Relaxed structures: MgCNi3

In MgCNi3, every Mg atom was replaced by Li, Zn or Cd. Each began in the structure of MgCNi3, and the atoms and the lattice relaxed within its symmetry.

MgCNi3 (Pm-3m), relaxed in PBE (VASP):
{"group": "Pm-3m", "cell": {"a": 3.82}, "sites": [["C", "1b", 0.5, 0.5, 0.5], ["Mg", "1a", 0, 0, 0], ["Ni", "3c", 0, 0.5, 0.5]]}

ZnCNi3 (Pm-3m), relaxed in PBE (VASP):
{"group": "Pm-3m", "cell": {"a": 3.774}, "sites": [["C", "1b", 0.5, 0.5, 0.5], ["Ni", "3c", 0, 0.5, 0.5], ["Zn", "1a", 0, 0, 0]]}

CdCNi3 (Pm-3m), relaxed in PBE (VASP):
{"group": "Pm-3m", "cell": {"a": 3.866}, "sites": [["C", "1b", 0.5, 0.5, 0.5], ["Cd", "1a", 0, 0, 0], ["Ni", "3c", 0, 0.5, 0.5]]}

ZnCNi3 (Pm-3m), held on the lattice of MgCNi3, spin-polarized, relaxed in PBE (VASP):
{"group": "Pm-3m", "cell": {"a": 3.82}, "sites": [["C", "1b", 0.5, 0.5, 0.5], ["Ni", "3c", 0, 0.5, 0.5], ["Zn", "1a", 0, 0, 0]]}
